B5N3P2 (R3m)

This crystal was derived from B5N3As2 (R3m; itself made from BN by substitution) by replacing As by P.

How was it computed?
We optimised the atoms and lattice with plane-wave PBEsol in VASP, keeping the symmetry. For comparison we relaxed it with the machine-learned potential PET-MAD-S 1.6.

Computing times, on virtual CPUs of a shared server
Method | k-points | One run
PBEsol (VASP) | 12×12×12 | 3.1 min on 1 CPU
PET-MAD-S 1.6 | n/a | under 1 s on 1 CPU
One run is the wall time to compute the 10-atom cell from scratch, at fixed geometry with those k-points, plus any analysis of its bands, orbitals and charges, which differs between methods.

The density of states is a broadened average over interpolated bands, and can be 20% or more from the value at the Fermi level itself. The formation energy's elemental references include orthorhombic P.

Where are the atoms?
The crystal is trigonal, R3m (No. 160, hexagonal axes), with a = 2.818 Å, c = 34.992 Å. Its sites are B 3a (0, 0, 0.9874), 3a (0, 0, 0.3993), 3a (0, 0, 0.8116), 3a (0, 0, 0.2034), 3a (0, 0, 0.5952); N 3a (0, 0, 0.1591), 3a (0, 0, 0.5511), 3a (0, 0, 0.9429); P 3a (0, 0, 0.3447), 3a (0, 0, 0.7553).

What is known of its stability?
At 0 K, PET-MAD-S 1.6 finds no imaginary vibration in a supercell of 40 atoms.

What does the calculation predict?
Method | Formation energy (eV/atom) | Volume per atom (Å³) | Bulk modulus (GPa) | Density of states at E_F (states/eV per atom)
PBEsol | −0.523 | 8.02 | n/a | 0.06
PET-MAD-S 1.6 | −0.517 | 8.10 | 239 | n/a

It has no band gap in PBEsol, and the states at the Fermi level are mainly B p and P p. The tight-binding model GFN1-xTB disagrees on the band gap, giving 1.16 eV.